Relaxed structures: GaAlBAs3

In GaAlBAs3, every As atom was replaced by N, P or Sb. Each began in the structure of GaAlBAs3, and the atoms and the lattice relaxed within its symmetry.

GaAlBP3 (C2221), held on the lattice of GaAlBAs3, relaxed in PBE (Quantum ESPRESSO):
{"group": "C222_1", "cell": {"a": 5.484, "b": 16.141, "c": 5.407}, "sites": [["Al", "4b", 0, 0.2526, 0.75], ["B", "4b", 0, 0.4236, 0.25], ["Ga", "4b", 0, 0.0812, 0.25], ["P", "4a", 0.2031, 0.5, 0], ["P", "8c", 0.2207, 0.3429, 0.4595]]}
